Relaxed structures: TiNbSi4

Films of TiNbSi4 with (001) faces were cut to different thicknesses. Each has the bulk's composition, and bare surfaces. Indices refer to the conventional cell of the ordered crystal (C2/m). The in-plane lattice was held at the bulk's, and all atoms relaxed.

The (001) surface of TiNbSi4 (C2/m), 7.2 Å film, relaxed in r2SCAN (VASP):
12
Lattice="3.5296 0 0 -1.7648 6.9089 0 0 0 18.3702" pbc="T T F"
Si 1.765 0.568 6.386
Si 0 3.48 6.535
Nb 1.765 5.488 6.662
Ti 0 1.426 8.247
Si 1.765 3.428 8.266
Si 0 6.122 8.342
Si 1.765 0.803 10.028
Si 0 3.498 10.104
Ti 1.765 5.499 10.123
Nb 0 1.437 11.709
Si 1.765 3.445 11.835
Si 0 6.357 11.985

The (001) surface of TiNbSi4 (C2/m), 7.2 Å film, relaxed in PBEsol (VASP):
12
Lattice="3.5207 0 0 -1.7604 6.8012 0 0 0 18.3702" pbc="T T F"
Si 1.76 0.627 6.398
Si 0 3.398 6.52
Nb 1.76 5.409 6.651
Ti 0 1.386 8.274
Si 1.76 3.372 8.267
Si 0 6.011 8.332
Si 1.76 0.807 10.038
Si 0 3.445 10.103
Ti 1.76 5.432 10.096
Nb 0 1.408 11.72
Si 1.76 3.42 11.851
Si 0 6.19 11.973

The (001) surface of TiNbSi4 (C2/m), 21.5 Å film, relaxed in r2SCAN (VASP):
36
Lattice="3.5296 0 0 -1.7648 6.9089 0 0 0 32.7029" pbc="T T F"
Si 1.765 0.617 6.356
Si 0 3.445 6.47
Nb 1.765 5.454 6.644
Si 1.765 3.398 8.205
Ti 0 1.402 8.265
Si 0 6.15 8.3
Si 1.765 0.796 10.047
Si 0 3.472 10.01
Ti 1.765 5.465 10.08
Si 1.765 3.498 11.819
Si 0 6.125 11.847
Nb 0 1.475 11.867
Si 1.765 0.819 13.678
Si 0 3.437 13.672
Nb 1.765 5.448 13.658
Ti 0 1.466 15.452
Si 1.765 3.443 15.465
Si 0 6.148 15.472
Si 1.765 0.794 17.231
Si 0 3.499 17.238
Ti 1.765 5.476 17.251
Nb 0 1.494 19.045
Si 1.765 3.505 19.031
Si 0 6.123 19.025
Nb 1.765 5.466 20.836
Si 1.765 0.817 20.856
Si 0 3.444 20.884
Ti 0 1.477 22.623
Si 1.765 3.47 22.693
Si 0 6.146 22.656
Si 1.765 0.792 24.403
Ti 1.765 5.54 24.438
Si 0 3.544 24.498
Nb 0 1.488 26.059
Si 1.765 3.496 26.233
Si 0 6.325 26.347

The (001) surface of TiNbSi4 (C2/m), 21.5 Å film, relaxed in PBEsol (VASP):
36
Lattice="3.5207 0 0 -1.7604 6.8012 0 0 0 32.7029" pbc="T T F"
Si 1.76 0.669 6.385
Si 0 3.371 6.471
Nb 1.76 5.385 6.649
Si 1.76 3.343 8.216
Ti 0 1.371 8.298
Si 0 6.031 8.309
Si 0 3.425 10.014
Si 1.76 0.808 10.055
Ti 1.76 5.397 10.087
Si 1.76 3.447 11.823
Si 0 6.001 11.848
Nb 0 1.436 11.875
Si 1.76 0.83 13.687
Si 0 3.379 13.677
Nb 1.76 5.378 13.666
Ti 0 1.428 15.457
Si 1.76 3.388 15.469
Si 0 6.023 15.479
Si 1.76 0.81 17.224
Si 0 3.446 17.234
Ti 1.76 5.405 17.246
Nb 0 1.455 19.037
Si 1.76 3.455 19.026
Si 0 6.003 19.016
Nb 1.76 5.397 20.827
Si 1.76 0.833 20.855
Si 0 3.386 20.88
Ti 0 1.437 22.616
Si 0 6.026 22.648
Si 1.76 3.409 22.689
Si 1.76 0.803 24.394
Ti 1.76 5.462 24.405
Si 0 3.491 24.487
Nb 0 1.448 26.054
Si 1.76 3.463 26.231
Si 0 6.165 26.318
